Computed properties of Ag3Au3Sn4Sb4 (P-1)

This crystal was built from Au3Sn2Sb2 (C2/m) by replacing 50% of the Au by Ag in an ordered pattern. Relaxed with PBEsol (GPAW) in place of PBEsol (VASP), this cell has proportions that differ by 2%, so its geometry is uncertain.

VASP relaxed the cell in PBEsol, with PBE PAW potentials (Ag, Sn_d, Sb, Au), a 450 eV cutoff, Gaussian smearing of 0.1 eV. A copy was also relaxed with the machine-learned potential PET-MAD-S 1.6 and r2SCAN (VASP).

Computing times, on virtual CPUs of a shared Intel Xeon server
Method | k-points | One run
PBEsol (VASP) | 5×5×4 | 2.9 min on 6 CPUs
r2SCAN (VASP) | 5×5×4 | 2.8 min on 12 CPUs
OFR2 (VASP) | 5×5×4 | 2.9 min on 8 CPUs
PET-MAD-S 1.6 | n/a | under 1 s on 1 CPU
One run is the wall time to compute the 14-atom cell from scratch, at fixed geometry with those k-points, plus any analysis of its bands, orbitals and charges, which differs between methods.

The density of states is a broadened average over interpolated bands, and can be 20% or more from the value at the Fermi level itself. The k-mesh alone changes the proportions of a cell here by 13.1%, so axial ratios and single lattice constants are uncertain by about that much.

{"space_group": "P-1 (No. 2)", "abc_angstrom": [6.757, 6.795, 8.311], "angles": [107.08, 105.95, 102.09], "sites": [["Sn", "2i", 0.195, 0.4632, 0.1707], ["Sn", "2i", 0.3087, 0.0343, 0.3299], ["Sb", "2i", 0.3026, 0.0886, 0.8367], ["Sb", "2i", 0.2063, 0.41, 0.67], ["Ag", "1a", 0, 0, 0], ["Au", "1h", 0.5, 0.5, 0.5], ["Au", "2i", 0.7347, 0.269, 0.0182], ["Ag", "2i", 0.7719, 0.2346, 0.4808]]}

Property | Method and value
Formation energy (eV/atom) | PBEsol gives −0.050, PET-MAD-S 1.6 gives 0.018, r2SCAN gives 0.012
Volume per atom (Å³) | PBEsol gives 23.77, PET-MAD-S 1.6 gives 24.59, r2SCAN gives 24.53
Bulk modulus (GPa) | PET-MAD-S 1.6 gives 65
Density of states within 0.4 eV of E_F (states/eV per atom) | PBEsol gives 0.41, r2SCAN gives 0.40

It has no band gap in PBEsol.

At 0 K, PET-MAD-S 1.6 finds no imaginary vibration in a supercell of 56 atoms.